Relaxed structures: Si4C3Ge

Films of Si4C3Ge with (010) faces were cut to different thicknesses. Each has the bulk's composition, and bare surfaces. Indices refer to the conventional cell of the ordered crystal (Cm). The in-plane lattice was held at the bulk's, and all atoms relaxed.

The (010) surface of Si4C3Ge (Cm), 4.8 Å film, relaxed in PBEsol (VASP):
24
Lattice="10.9248 0.0014 0 -0.0398 5.7633 0 0 0 16.1938" pbc="T T F"
Ge 4.83 4.416 5.774
Si 0.255 0.765 6.502
C 10.083 5.051 6.599
C 2.032 0.834 6.653
Si 5.507 0.795 6.676
C 7.3 0.882 6.652
Si 2.767 4.96 6.759
Si 8.268 5.119 6.786
Si 2.674 1.909 8.097
C 4.708 1.879 8.097
Si 7.863 1.949 8.097
Ge 10.151 2.105 8.097
Si 5.502 3.745 8.097
C 1.95 3.826 8.097
C 7.471 3.863 8.097
Si 0.026 4.256 8.097
Si 2.767 4.96 9.435
Si 8.268 5.119 9.408
C 2.032 0.834 9.541
Si 5.507 0.795 9.517
C 7.3 0.882 9.541
C 10.083 5.051 9.595
Si 0.255 0.765 9.692
Ge 4.83 4.416 10.42

The (010) surface of Si4C3Ge (Cm), 6.4 Å film, relaxed in PBEsol (VASP):
32
Lattice="10.9248 0.0014 0 -0.0398 5.7633 0 0 0 17.7907" pbc="T T F"
Ge 4.778 4.583 5.554
Si 0.248 0.714 6.641
C 10.089 5.003 6.685
C 2.019 0.792 6.793
Si 5.51 0.758 6.764
C 7.297 0.793 6.809
Si 2.797 4.942 6.795
Si 8.302 5.062 6.875
Si 5.566 3.741 7.752
C 4.747 1.992 8.008
C 1.947 3.843 8.03
C 7.486 3.815 8.025
Si 7.931 1.944 8.109
Si 2.689 1.964 8.074
Si 0.013 4.146 8.1
Ge 10.198 2.026 8.183
Ge 4.716 4.907 9.608
Si 5.496 1.265 9.691
Si 2.449 4.825 9.682
Si 8.132 4.846 9.716
C 2.044 0.932 9.765
C 7.43 0.962 9.761
C 10.19 4.875 9.783
Si 0.124 0.859 10.039
Si 2.859 2.18 10.916
Si 8.279 2.061 10.996
Si 0.027 3.638 11.027
C 1.815 3.674 10.982
C 7.462 3.674 10.998
C 4.646 2.12 11.106
Si 5.69 3.596 11.15
Ge 10.26 1.702 12.236

The (010) surface of Si4C3Ge (Cm), 8.0 Å film, relaxed in PBEsol (VASP):
40
Lattice="10.9248 0.0014 0 -0.0398 5.7633 0 0 0 19.3875" pbc="T T F"
Ge 4.77 4.521 5.581
Si 0.284 0.69 6.532
C 10.094 5.002 6.635
Si 5.492 0.712 6.788
C 2.048 0.764 6.764
C 7.274 0.785 6.781
Si 2.816 4.914 6.839
Si 8.309 5.073 6.861
Si 5.56 3.715 7.777
Ge 10.167 2.082 7.934
C 4.732 1.951 8.048
Si 2.699 1.923 8.092
Si 7.912 1.937 8.095
C 1.958 3.819 8.104
C 7.495 3.83 8.069
Si 0.02 4.167 8.077
Si 0.184 0.893 9.694
C 2.104 0.978 9.694
C 7.406 1.056 9.694
Si 5.464 1.2 9.694
Si 2.498 4.82 9.694
Ge 4.776 4.766 9.694
Si 8.113 4.87 9.694
C 10.243 4.941 9.694
Si 2.699 1.923 11.295
Si 7.912 1.937 11.293
C 4.732 1.951 11.34
C 1.958 3.819 11.283
C 7.495 3.83 11.318
Si 0.02 4.167 11.31
Ge 10.167 2.082 11.454
Si 5.56 3.715 11.61
Si 2.816 4.914 12.548
Si 8.309 5.073 12.527
Si 5.492 0.712 12.599
C 2.048 0.764 12.623
C 7.274 0.785 12.607
C 10.094 5.002 12.753
Si 0.284 0.69 12.856
Ge 4.77 4.521 13.807
